Relaxed structures from a DFT study of Re on Al's site in AlN (P63mc)

They can include metastable forms, forms that only their symmetry keeps from distorting, and reference structures, such as a clean host or a free molecule. Many lattices were held, and may come from another functional.

A supercell with the defect (35 Al, 36 N and 1 Re atoms, charge +2, net moment 2 μB), relaxed in r2SCAN:
72
Lattice="9.3154 0 0 4.6577 8.0673 0 0 0 9.952" pbc="T T T"
Al 3.167 1.817 0.033
Al 6.149 1.817 0.033
Al 4.658 4.482 0.008
Al 7.711 4.523 0.033
Al 10.92 4.523 0.033
Al 6.22 7.105 0.033
Al 12.411 7.105 0.033
Al 9.316 7.171 0.015
N 3.102 1.791 1.91
N 6.208 1.791 1.91
N 9.313 1.79 1.875
N 4.655 4.48 1.899
N 7.76 4.479 1.91
N 10.865 4.479 1.91
N 6.208 7.169 1.91
N 9.313 7.169 1.905
N 12.418 7.169 1.91
Al 1.591 0.874 2.525
Al 4.657 0.888 2.51
Al 7.724 0.874 2.525
Al 3.112 3.589 2.51
Al 6.203 3.589 2.51
Al 9.315 3.63 2.525
Al 4.657 6.266 2.51
Al 7.77 6.278 2.51
Al 10.861 6.278 2.51
N 1.547 0.903 4.409
N 4.66 0.897 4.396
N 7.773 0.903 4.409
N 3.11 3.589 4.397
N 6.21 3.589 4.397
N 9.318 3.579 4.409
N 4.66 6.274 4.397
N 7.766 6.277 4.396
N 10.869 6.278 4.396
Al 3.116 1.801 4.979
Al 6.2 1.801 4.979
Al 9.315 1.793 4.999
Al 4.658 4.482 4.989
Al 7.751 4.487 4.979
Al 10.88 4.487 4.979
Al 6.209 7.158 4.979
Al 9.316 7.171 4.987
Al 12.422 7.158 4.979
N 3.109 1.795 6.879
N 6.201 1.795 6.879
N 4.655 4.48 6.889
N 7.753 4.483 6.879
N 10.873 4.483 6.879
N 6.207 7.161 6.879
N 9.313 7.169 6.885
N 12.418 7.161 6.879
N 9.313 1.791 6.95
Al 1.586 0.877 7.391
Al 7.729 0.877 7.391
Al 9.315 3.624 7.391
Al 4.657 0.892 7.458
Al 3.11 3.588 7.462
Al 6.205 3.588 7.462
Al 4.657 6.269 7.462
Al 7.766 6.276 7.458
Al 10.864 6.276 7.458
N 1.61 0.867 9.35
N 7.71 0.867 9.35
N 4.66 0.893 9.363
N 3.103 3.585 9.37
N 6.217 3.585 9.37
N 9.318 3.651 9.35
N 4.66 6.282 9.37
N 7.77 6.28 9.363
N 10.865 6.28 9.363
Re 9.316 1.793 9.852

A supercell with the defect (95 Al, 96 N and 1 Re atoms, charge +2, net moment 2 μB), relaxed in r2SCAN:
192
Lattice="12.4205 0 0 6.2102 10.7565 0 0 0 14.928" pbc="T T T"
Al 3.182 1.819 0.03
Al 6.21 1.794 0.009
Al 9.237 1.818 0.03
Al 4.67 4.489 0.008
Al 7.751 4.489 0.008
Al 10.808 4.536 0.029
Al 14.034 4.536 0.029
Al 6.21 7.157 0.008
Al 9.315 7.171 0.008
Al 12.42 7.18 0.01
Al 15.526 7.17 0.008
Al 7.781 9.781 0.029
Al 17.061 9.78 0.029
Al 10.876 9.855 0.01
Al 13.964 9.855 0.01
N 3.106 1.794 1.906
N 6.21 1.792 1.904
N 9.313 1.794 1.906
N 12.42 1.792 1.855
N 4.656 4.48 1.903
N 7.764 4.48 1.903
N 10.866 4.482 1.905
N 13.974 4.482 1.905
N 6.21 7.173 1.903
N 9.315 7.17 1.903
N 12.42 7.169 1.906
N 15.525 7.17 1.904
N 7.762 9.858 1.905
N 10.866 9.86 1.906
N 13.974 9.86 1.906
N 17.078 9.858 1.905
Al 1.593 0.873 2.517
Al 4.668 0.891 2.509
Al 7.752 0.891 2.509
Al 10.827 0.873 2.518
Al 3.113 3.59 2.515
Al 6.21 3.587 2.502
Al 9.307 3.59 2.514
Al 12.42 3.632 2.517
Al 4.659 6.274 2.502
Al 7.762 6.274 2.502
Al 10.867 6.286 2.509
Al 13.974 6.286 2.509
Al 6.21 8.954 2.514
Al 9.325 8.957 2.509
Al 12.42 8.964 2.502
Al 15.516 8.957 2.509
N 1.545 0.901 4.392
N 4.655 0.898 4.399
N 7.766 0.898 4.399
N 10.876 0.901 4.392
N 3.104 3.585 4.402
N 6.211 3.586 4.394
N 9.318 3.585 4.401
N 12.421 3.577 4.392
N 4.658 6.275 4.395
N 7.763 6.275 4.394
N 10.869 6.272 4.399
N 13.973 6.272 4.399
N 6.211 8.966 4.401
N 9.314 8.966 4.399
N 12.421 8.964 4.395
N 15.528 8.966 4.399
Al 3.107 1.794 4.998
Al 6.21 1.795 4.991
Al 9.313 1.795 4.998
Al 12.42 1.793 5.011
Al 4.661 4.484 4.991
Al 7.76 4.484 4.991
Al 10.865 4.483 4.998
Al 13.976 4.483 4.998
Al 6.21 7.167 4.991
Al 9.313 7.17 4.991
Al 12.42 7.173 4.992
Al 15.528 7.17 4.991
Al 7.762 9.857 4.998
Al 10.869 9.859 4.992
Al 13.971 9.859 4.992
Al 17.079 9.857 4.998
N 3.1 1.79 6.893
N 6.21 1.793 6.885
N 9.319 1.79 6.893
N 12.42 1.792 6.904
N 4.657 4.481 6.885
N 7.762 4.481 6.885
N 10.871 4.479 6.893
N 13.969 4.479 6.893
N 6.21 7.171 6.885
N 9.314 7.17 6.885
N 12.42 7.171 6.885
N 15.526 7.17 6.885
N 7.762 9.864 6.893
N 10.868 9.859 6.885
N 13.972 9.859 6.885
N 17.078 9.864 6.893
Al 1.554 0.895 7.489
Al 4.661 0.894 7.472
Al 7.76 0.894 7.472
Al 10.866 0.896 7.489
Al 3.108 3.587 7.473
Al 6.21 3.586 7.473
Al 9.312 3.587 7.473
Al 12.42 3.587 7.489
Al 4.658 6.274 7.473
Al 7.762 6.274 7.473
Al 10.868 6.278 7.472
Al 13.973 6.278 7.472
Al 6.21 8.96 7.473
Al 9.319 8.962 7.472
Al 12.42 8.964 7.473
Al 15.522 8.962 7.472
N 1.551 0.898 9.402
N 4.66 0.895 9.371
N 7.761 0.895 9.371
N 10.87 0.898 9.402
N 3.109 3.588 9.373
N 6.211 3.586 9.372
N 9.313 3.588 9.373
N 12.421 3.584 9.402
N 4.658 6.275 9.372
N 7.763 6.275 9.372
N 10.869 6.277 9.371
N 13.973 6.277 9.371
N 6.211 8.961 9.373
N 9.318 8.963 9.371
N 12.421 8.964 9.371
N 15.524 8.963 9.371
Al 3.12 1.799 9.947
Al 9.301 1.799 9.946
Al 10.856 4.492 9.947
Al 13.985 4.492 9.947
Al 7.765 9.845 9.947
Al 17.076 9.844 9.947
Al 6.21 1.794 9.953
Al 12.42 1.793 9.96
Al 4.662 4.485 9.955
Al 7.758 4.485 9.955
Al 6.21 7.166 9.955
Al 9.314 7.17 9.953
Al 12.42 7.174 9.954
Al 15.527 7.17 9.953
Al 10.87 9.859 9.954
Al 13.97 9.859 9.953
N 3.117 1.798 11.855
N 6.21 1.795 11.855
N 9.303 1.798 11.855
N 12.42 1.792 11.935
N 4.659 4.483 11.859
N 7.761 4.483 11.859
N 10.857 4.489 11.856
N 13.984 4.489 11.855
N 6.21 7.169 11.859
N 9.313 7.17 11.855
N 12.42 7.171 11.857
N 15.527 7.169 11.855
N 7.763 9.847 11.856
N 17.077 9.846 11.855
N 10.868 9.86 11.857
N 13.972 9.86 11.856
Al 1.592 0.874 12.358
Al 4.67 0.892 12.434
Al 7.75 0.892 12.434
Al 10.828 0.873 12.357
Al 3.116 3.592 12.435
Al 6.21 3.586 12.44
Al 9.305 3.592 12.436
Al 12.421 3.631 12.358
Al 4.658 6.274 12.44
Al 7.762 6.274 12.44
Al 10.865 6.287 12.435
Al 13.976 6.287 12.435
Al 6.21 8.952 12.436
Al 9.325 8.955 12.435
Al 12.42 8.964 12.441
Al 15.516 8.955 12.435
N 1.614 0.863 14.322
N 4.666 0.89 14.338
N 7.755 0.89 14.338
N 10.806 0.861 14.322
N 3.104 3.585 14.344
N 6.211 3.583 14.343
N 9.318 3.585 14.344
N 12.422 3.654 14.322
N 4.656 6.277 14.343
N 7.766 6.277 14.343
N 10.869 6.284 14.339
N 13.972 6.285 14.338
N 6.211 8.967 14.344
N 9.325 8.96 14.339
N 12.421 8.964 14.342
N 15.516 8.96 14.338
Re 12.419 1.791 14.805

A supercell with the defect (35 Al, 36 N and 1 Re atoms, charge +2, net moment 2 μB), relaxed in HSE06 with r2SCAN's correction to the forces for the k-mesh:
72
Lattice="9.3133 0 0 4.6567 8.0656 0 0 0 9.9491" pbc="T T T"
Al 3.167 1.817 0.035
Al 6.147 1.817 0.035
Al 4.657 4.481 0.008
Al 7.709 4.522 0.035
Al 10.918 4.522 0.035
Al 6.219 7.103 0.035
Al 12.408 7.103 0.035
Al 9.314 7.17 0.015
N 3.102 1.79 1.91
N 6.207 1.79 1.91
N 9.311 1.79 1.859
N 4.654 4.479 1.899
N 7.758 4.478 1.91
N 10.863 4.478 1.91
N 6.206 7.167 1.91
N 9.311 7.167 1.905
N 12.416 7.167 1.91
Al 1.589 0.875 2.521
Al 4.656 0.887 2.51
Al 7.724 0.875 2.521
Al 3.112 3.589 2.51
Al 6.201 3.589 2.51
Al 9.313 3.627 2.521
Al 4.656 6.264 2.51
Al 7.768 6.277 2.51
Al 10.858 6.277 2.51
N 1.546 0.903 4.407
N 4.659 0.897 4.396
N 7.772 0.903 4.407
N 3.109 3.588 4.396
N 6.209 3.588 4.396
N 9.316 3.577 4.407
N 4.659 6.272 4.396
N 7.765 6.276 4.396
N 10.867 6.276 4.396
Al 3.115 1.8 4.976
Al 6.198 1.8 4.976
Al 9.314 1.793 4.996
Al 4.657 4.481 4.988
Al 7.749 4.486 4.977
Al 10.878 4.486 4.977
Al 6.207 7.157 4.977
Al 9.314 7.17 4.986
Al 12.42 7.157 4.976
N 3.108 1.794 6.877
N 6.2 1.794 6.877
N 4.654 4.479 6.887
N 7.752 4.482 6.877
N 10.87 4.482 6.877
N 6.206 7.159 6.877
N 9.311 7.167 6.884
N 12.416 7.16 6.877
N 9.311 1.79 6.95
Al 1.586 0.876 7.388
Al 7.727 0.876 7.387
Al 9.313 3.624 7.388
Al 4.656 0.892 7.456
Al 3.109 3.587 7.46
Al 6.204 3.587 7.46
Al 4.656 6.268 7.46
Al 7.764 6.275 7.456
Al 10.862 6.275 7.456
N 1.602 0.871 9.352
N 4.659 0.893 9.361
N 7.716 0.871 9.352
N 3.103 3.584 9.368
N 6.216 3.584 9.368
N 9.315 3.642 9.352
N 4.659 6.28 9.368
N 7.769 6.278 9.361
N 10.863 6.278 9.361
Re 9.314 1.792 9.841

A supercell with the defect (35 Al, 36 N and 1 Re atoms, charge +2, net moment 2 μB), relaxed in PBEsol with r2SCAN's correction to the forces for the k-mesh:
72
Lattice="9.3391 0 0 4.6695 8.0879 0 0 0 9.9644" pbc="T T T"
Al 3.175 1.823 0.037
Al 6.164 1.823 0.037
Al 4.67 4.494 0.006
Al 7.73 4.535 0.037
Al 10.949 4.535 0.037
Al 6.236 7.123 0.036
Al 12.443 7.123 0.037
Al 9.339 7.189 0.015
N 9.336 1.795 1.845
N 3.11 1.795 1.916
N 6.223 1.795 1.916
N 4.667 4.491 1.903
N 7.779 4.491 1.916
N 10.893 4.49 1.916
N 6.223 7.187 1.916
N 9.336 7.187 1.909
N 12.45 7.186 1.916
Al 1.588 0.88 2.52
Al 4.669 0.889 2.514
Al 7.75 0.88 2.52
Al 3.12 3.599 2.514
Al 6.218 3.599 2.513
Al 9.339 3.631 2.52
Al 4.669 6.281 2.513
Al 7.79 6.295 2.514
Al 10.887 6.295 2.514
N 1.549 0.907 4.414
N 4.672 0.899 4.405
N 7.796 0.907 4.414
N 3.119 3.599 4.404
N 6.226 3.599 4.404
N 9.342 3.585 4.414
N 4.672 6.29 4.404
N 7.787 6.294 4.405
N 10.897 6.294 4.405
Al 3.123 1.805 4.983
Al 6.216 1.806 4.983
Al 9.339 1.798 5.009
Al 4.67 4.494 4.996
Al 7.771 4.498 4.983
Al 10.908 4.498 4.983
Al 6.225 7.177 4.983
Al 9.339 7.19 4.994
Al 12.454 7.177 4.983
N 3.117 1.8 6.888
N 6.216 1.8 6.888
N 4.667 4.491 6.9
N 7.772 4.494 6.888
N 10.901 4.494 6.888
N 6.222 7.178 6.888
N 9.336 7.187 6.896
N 12.45 7.178 6.888
N 9.336 1.795 6.974
Al 1.593 0.877 7.401
Al 7.745 0.877 7.401
Al 9.339 3.637 7.402
Al 4.669 0.895 7.467
Al 3.117 3.597 7.471
Al 6.221 3.597 7.471
Al 4.669 6.285 7.471
Al 7.785 6.292 7.467
Al 10.892 6.292 7.467
N 1.616 0.869 9.366
N 4.672 0.895 9.375
N 7.729 0.868 9.366
N 3.111 3.594 9.382
N 6.234 3.594 9.383
N 9.342 3.662 9.367
N 4.673 6.298 9.383
N 7.791 6.296 9.375
N 10.893 6.296 9.375
Re 9.339 1.797 9.827
